Relaxed structures: InCuGa2O4

Biaxial strain was applied to InCuGa2O4 in the (10-10) plane. Positive strain is tensile. The atoms and the rest of the lattice relaxed, so that the only stress is the imposed one.

InCuGa2O4 (P-6m2), relaxed in PBE+U (Quantum ESPRESSO) (doubtful):
{"group": "P-6m2", "cell": {"a": 3.029, "c": 12.41}, "sites": [["Cu", "1f", "2/3", "1/3", 0.5], ["Ga", "2g", 0, 0, 0.2663], ["In", "1c", "1/3", "2/3", 0], ["O", "2h", "1/3", "2/3", 0.1837], ["O", "2i", "2/3", "1/3", 0.348]]}

InCuGa2O4 (P-6m2), relaxed in PBE (CP2K):
{"group": "P-6m2", "cell": {"a": 3.039, "c": 12.456}, "sites": [["Cu", "1f", "2/3", "1/3", 0.5], ["Ga", "2g", 0, 0, 0.2669], ["In", "1c", "1/3", "2/3", 0], ["O", "2h", "1/3", "2/3", 0.1847], ["O", "2i", "2/3", "1/3", 0.3486]]}

InCuGa2O4 (P-6m2), -1.6% biaxial strain in the (10-10) plane, relaxed in PBEsol (VASP):
{"group": "Amm2", "cell": {"a": 12.054, "b": 2.938, "c": 5.228}, "sites": [["Cu", "2b", 0.5, 0, 0.6655], ["Ga", "4c", 0.2667, 0, 0.9996], ["In", "2a", 0, 0, 0.3358], ["O", "4c", 0.1836, 0, 0.3331], ["O", "4c", 0.3489, 0, 0.6666]]}

InCuGa2O4 (P-6m2), -1.6% biaxial strain in the (10-10) plane, relaxed in PBE (CP2K):
{"group": "Amm2", "cell": {"a": 12.256, "b": 2.991, "c": 5.32}, "sites": [["Cu", "2b", 0.5, 0, 0.6649], ["Ga", "4c", 0.2666, 0, 0.9996], ["In", "2a", 0, 0, 0.3361], ["O", "4c", 0.1841, 0, 0.3336], ["O", "4c", 0.3481, 0, 0.6663]]}

InCuGa2O4 (P-6m2), -0.8% biaxial strain in the (10-10) plane, relaxed in PBEsol (VASP):
{"group": "Amm2", "cell": {"a": 12.152, "b": 2.962, "c": 5.199}, "sites": [["Cu", "2b", 0.5, 0, 0.6662], ["Ga", "4c", 0.2669, 0, 0.9999], ["In", "2a", 0, 0, 0.3339], ["O", "4c", 0.1839, 0, 0.3333], ["O", "4c", 0.3492, 0, 0.6667]]}

InCuGa2O4 (P-6m2), -0.8% biaxial strain in the (10-10) plane, relaxed in PBE (CP2K):
{"group": "Amm2", "cell": {"a": 12.356, "b": 3.015, "c": 5.291}, "sites": [["Cu", "2b", 0.5, 0, 0.6658], ["Ga", "4c", 0.2667, 0, 0.9999], ["In", "2a", 0, 0, 0.3345], ["O", "4c", 0.1843, 0, 0.3335], ["O", "4c", 0.3483, 0, 0.6665]]}

InCuGa2O4 (P-6m2), +0.8% biaxial strain in the (10-10) plane, relaxed in PBEsol (VASP):
{"group": "Amm2", "cell": {"a": 12.348, "b": 3.009, "c": 5.144}, "sites": [["Cu", "2b", 0.5, 0, 0.3328], ["Ga", "4c", 0.2674, 0, 0.9999], ["In", "2a", 0, 0, 0.6672], ["O", "4c", 0.1845, 0, 0.6667], ["O", "4c", 0.3498, 0, 0.3333]]}

InCuGa2O4 (P-6m2), +0.8% biaxial strain in the (10-10) plane, relaxed in PBE (CP2K):
{"group": "Amm2", "cell": {"a": 12.555, "b": 3.063, "c": 5.238}, "sites": [["Cu", "2b", 0.5, 0, 0.3324], ["Ga", "4c", 0.2671, 0, 0.9999], ["In", "2a", 0, 0, 0.6677], ["O", "4c", 0.1851, 0, 0.6669], ["O", "4c", 0.349, 0, 0.3331]]}

InCuGa2O4 (P-6m2), +1.6% biaxial strain in the (10-10) plane, relaxed in PBEsol (VASP):
{"group": "Amm2", "cell": {"a": 12.446, "b": 3.033, "c": 5.119}, "sites": [["Cu", "2b", 0.5, 0, 0.332], ["Ga", "4c", 0.2677, 0, 0.9998], ["In", "2a", 0, 0, 0.6683], ["O", "4c", 0.185, 0, 0.6668], ["O", "4c", 0.3502, 0, 0.3332]]}

InCuGa2O4 (P-6m2), +1.6% biaxial strain in the (10-10) plane, relaxed in PBE+U (Quantum ESPRESSO) (doubtful):
{"group": "Amm2", "cell": {"a": 12.603, "b": 3.077, "c": 5.197}, "sites": [["Cu", "2b", 0.5, 0, 0.6685], ["Ga", "4c", 0.2667, 0, 0.0003], ["In", "2a", 0, 0, 0.331], ["O", "4c", 0.1844, 0, 0.3327], ["O", "4c", 0.3484, 0, 0.6673]]}

InCuGa2O4 (P-6m2), +1.6% biaxial strain in the (10-10) plane, relaxed in PBE (CP2K):
{"group": "Amm2", "cell": {"a": 12.655, "b": 3.088, "c": 5.213}, "sites": [["Cu", "2b", 0.5, 0, 0.6686], ["Ga", "4c", 0.2673, 0, 0.0001], ["In", "2a", 0, 0, 0.3311], ["O", "4c", 0.1856, 0, 0.3328], ["O", "4c", 0.3493, 0, 0.6672]]}

InCuGa2O4 (P-6m2), +1.6% biaxial strain in the (10-10) plane, other dimensions held, relaxed in PBEsol (VASP):
{"group": "Amm2", "cell": {"a": 12.446, "b": 3.033, "c": 5.171}, "sites": [["Cu", "2b", 0.5, 0, 0.3324], ["Ga", "4c", 0.2679, 0, 0.9999], ["In", "2a", 0, 0, 0.6677], ["O", "4c", 0.1854, 0, 0.6669], ["O", "4c", 0.3501, 0, 0.3331]]}

InCuGa2O4 (P-6m2), +1.6% biaxial strain in the (10-10) plane, other dimensions held, relaxed in PBE (CP2K):
{"group": "Amm2", "cell": {"a": 12.655, "b": 3.088, "c": 5.264}, "sites": [["Cu", "2b", 0.5, 0, 0.668], ["Ga", "4c", 0.2674, 0, 0.0001], ["In", "2a", 0, 0, 0.3319], ["O", "4c", 0.186, 0, 0.3329], ["O", "4c", 0.3492, 0, 0.6671]]}
